Relaxed structures: SiO2

The amount of N in SiO2 was varied, by putting it in place of one O atom in cells of 30, 12 and 6 atoms. In each cell the atoms and the lattice relaxed.

SiO2 (I41/amd), relaxed in PBE (GPAW):
{"group": "I4_1/amd", "origin": 2, "cell": {"a": 3.542, "c": 8.564}, "sites": [["O", "8e", 0, 0.25, 0.0827], ["Si", "4a", 0, 0.25, 0.875]]}

N substituting for O in SiO2 (I41/amd), 5% N, spin-polarized, relaxed in PBE (GPAW):
30
Lattice="1.7717 4.2903 5.3297 -5.3173 -4.2903 1.7773 5.3173 -4.2903 -1.7773" pbc="T T T"
O 1.772 -3.924 0
Si 1.772 -2.147 0
O 3.544 -1.79 0.01
O 0.001 -4.644 1.741
Si 0.002 -6.434 1.76
O -3.545 -4.661 1.777
Si -1.768 -4.291 1.777
Si 1.764 -4.288 1.775
O -1.775 -2.506 1.785
O 1.768 -2.509 1.777
N 5.317 -2.464 1.776
O 0.009 0.348 1.754
O 3.54 -1.785 3.549
O -1.761 -3.928 3.555
O 1.76 -3.928 3.552
Si -1.769 -2.147 3.556
Si 1.768 -2.147 3.551
O -3.541 -1.785 3.557
O 0 -1.782 3.553
O -1.777 -0.364 3.554
O 1.776 -0.364 3.553
O 5.315 -0.354 3.588
Si 0 -0.005 3.553
Si 3.552 0.002 3.554
Si 7.085 -0.001 3.552
O -1.769 -2.509 5.33
O 1.774 -2.506 5.321
Si -0.003 2.147 5.347
O 1.772 2.501 5.319
O -0.01 0.348 5.352

N substituting for O in SiO2 (I41/amd), 12.5% N, spin-polarized, relaxed in PBE (GPAW):
12
Lattice="-1.7745 -4.3049 1.7853 1.7745 -4.3049 -1.7853 3.5463 0 3.5679" pbc="T T T"
O 0 -6.826 0
O 1.825 -3.954 -0.023
O 0 -1.805 0
Si 0 -0.004 0
O 0 -4.666 1.714
Si 0.005 -6.458 1.762
Si 3.541 -6.458 1.806
O 1.773 -6.093 1.784
Si 1.773 -4.306 1.784
N 1.773 -2.47 1.784
O 3.546 -4.666 1.854
O 1.721 -3.954 3.591

N substituting for O in SiO2 (I41/amd), 25% N, spin-polarized, relaxed in PBE (GPAW):
6
Lattice="-3.5506 0 0 0 0 -3.6011 1.7753 -4.3388 1.8006" pbc="T T T"
N -1.775 -2.502 -1.801
O -1.775 -3.997 0
Si -1.775 -2.17 0
O 0 -1.814 0
O -1.775 -0.36 0
Si 0 -0.004 0
